Relaxed structures: NbO2

In NbO2, every Nb atom was replaced by V, Hf, Ta or W. Each began in the structure of NbO2, and the atoms and the lattice relaxed within its symmetry.

HfO2 (P42/mnm), held on the lattice of NbO2, relaxed in PBEsol (Quantum ESPRESSO):
{"group": "P4_2/mnm", "cell": {"a": 4.921, "c": 2.886}, "sites": [["Hf", "2a", 0, 0, 0], ["O", "4f", 0.2027, 0.7973, 0.5]]}
